Crystal record: Li2MgCdF6 (P4/mmm)

This crystal was modelled from Li2MgHgF6 (P4/mmm; itself made from KMgH3 by substitution) by replacing Hg by Cd.

The geometry is from r2SCAN+D3(BJ) (VASP, 520 eV cutoff) under symmetry constraints. Single-point runs followed with the hybrid HSE06@PBE (GPAW). Values from rev-vdW-DF2 (VASP) and the machine-learned potential PET-MAD-S 1.6+D3(BJ) follow a separate relaxation.

Computing times, on virtual CPUs of a shared Intel Xeon server
Method | k-points | One run
r2SCAN+D3(BJ) (VASP) | 8×8×4 | not given
rev-vdW-DF2 (VASP) | 8×8×4 | not given
r2SCAN+D4 (VASP) | 8×8×4 | not given
HSE06@PBE (GPAW) | 5×5×2 | 6 min on 2 CPUs
PET-MAD-S 1.6+D3(BJ) | n/a | under 1 s on 1 CPU
One run is the wall time to compute the 10-atom cell from scratch, at fixed geometry with those k-points, plus any analysis of its bands, orbitals and charges, which differs between methods.

A machine-learned potential finds that this structure, once disturbed, distorts and gains at least 307 meV per atom.

The crystal is tetragonal (P4/mmm). Its primitive cell in extended XYZ format, in Å:
10
Lattice="4.1466 0 0 0 4.1466 0 0 0 8.249" pbc="T T T"
Li 0 0 6.557
Li 0 0 1.692
F 0 2.073 0
F 2.073 0 0
F 2.073 2.073 6.384
F 0 2.073 4.124
F 2.073 0 4.124
F 2.073 2.073 1.865
Mg 2.073 2.073 0
Cd 2.073 2.073 4.124

Cd has 6 F at 2.07 to 2.26 Å.

Property | r2SCAN+D3(BJ) | HSE06@PBE | rev-vdW-DF2 | PET-MAD-S 1.6+D3(BJ)
Band gap (eV) | 2.87 | 3.99 | 2.31 | n/a
Formation energy (eV/atom) | −2.812 | n/a | −2.669 | −2.815
Volume per atom (Å³) | 14.18 | n/a | 14.60 | 14.06
Harmonic-mean electron mass (m_e) | 0.604 | n/a | 0.582 | n/a

In r2SCAN+D3(BJ) the gap is indirect; the valence edge is mainly F p and Cd d.

At 0 K, PET-MAD-S 1.6+D3(BJ) finds it unstable, with imaginary vibration at the zone centre (down to 257i cm⁻¹).